Crystal record: La2Ir4GeSn3 (P-4m2)

La2Ir4GeSn3 was built from La2Ir4GeSi3 (P-4m2) by replacing Si by Sn.

The geometry is from r2SCAN (VASP, 500 eV cutoff) under symmetry constraints. Values from PBEsol (VASP) and the machine-learned potential PET-MAD-S 1.6 follow a separate relaxation.

Computing times, on virtual CPUs of a shared Intel Xeon server
Method | k-points | One run
r2SCAN (VASP) | 8×8×4 | 2.2 min on 8 CPUs
PBEsol (VASP) | 8×8×4 | 2.4 min on 4 CPUs
TM (VASP) | 8×8×4 | 18 min on 4 CPUs
PET-MAD-S 1.6 | n/a | under 1 s on 1 CPU
One run is the wall time to compute the 10-atom cell from scratch, at fixed geometry with those k-points, plus any analysis of its bands, orbitals and charges, which differs between methods.

The density of states is a broadened average over interpolated bands, and can be 20% or more from the value at the Fermi level itself. The k-mesh alone can make changes of about 3% in the density of states, so its trend here is hardly resolved.

The crystal is tetragonal (P-4m2). Its primitive cell in extended XYZ format, in Å:
10
Lattice="-4.4579 0 0 0 -4.4579 0 0 0 10.6977" pbc="T T T"
Sn 0 0 5.349
Sn 0 -2.229 9.278
Sn -2.229 0 1.419
Ge -2.229 -2.229 5.349
La 0 -2.229 2.753
La -2.229 0 7.945
Ir 0 0 0
Ir -2.229 -2.229 0
Ir 0 -2.229 6.674
Ir -2.229 0 4.024

Property | r2SCAN | PBEsol | PET-MAD-S 1.6
Formation energy (eV/atom) | −0.707 | −0.619 | −0.681
Volume per atom (Å³) | 21.26 | 20.81 | 21.15
Bulk modulus (GPa) | n/a | n/a | 122
Density of states at E_F (states/eV per atom) | 0.54 | 0.58 | n/a

It has no band gap in r2SCAN.

At 0 K, PET-MAD-S 1.6 finds a vibration that is very soft or unstable.